Relaxed structures: PtNiGeSi

In PtNiGeSi, every Pt atom was replaced by Pd or Ir. Each began in the structure of PtNiGeSi, and the atoms and the lattice relaxed within its symmetry.

PtNiGeSi (Pmc21), relaxed in PBE (SIESTA):
{"group": "Pmc2_1", "cell": {"a": 3.552, "b": 6.039, "c": 5.496}, "sites": [["Ge", "2a", 0, 0.3157, 0.1753], ["Ni", "2a", 0, 0.0491, 0.5041], ["Pt", "2b", 0.5, 0.4216, 0.5094], ["Si", "2b", 0.5, 0.1392, 0.8113]]}

PdNiGeSi (Pmc21), relaxed in PBEsol (VASP):
{"group": "Pmc2_1", "cell": {"a": 3.433, "b": 5.956, "c": 5.418}, "sites": [["Ge", "2a", 0, 0.3118, 0.1768], ["Ni", "2a", 0, 0.0537, 0.5077], ["Pd", "2b", 0.5, 0.4266, 0.5033], ["Si", "2b", 0.5, 0.1434, 0.8122]]}

PdNiGeSi (Pmc21), relaxed in PBE (SIESTA):
{"group": "Pmc2_1", "cell": {"a": 3.467, "b": 6.118, "c": 5.499}, "sites": [["Ge", "2a", 0, 0.3107, 0.1751], ["Ni", "2a", 0, 0.0528, 0.507], ["Pd", "2b", 0.5, 0.4251, 0.5057], ["Si", "2b", 0.5, 0.1439, 0.8122]]}

IrNiGeSi (Pmc21), relaxed in PBE (SIESTA):
{"group": "Pmc2_1", "cell": {"a": 3.43, "b": 6.055, "c": 5.509}, "sites": [["Ge", "2a", 0, 0.314, 0.1795], ["Ir", "2b", 0.5, 0.4328, 0.5009], ["Ni", "2a", 0, 0.0489, 0.503], ["Si", "2b", 0.5, 0.1647, 0.8166]]}
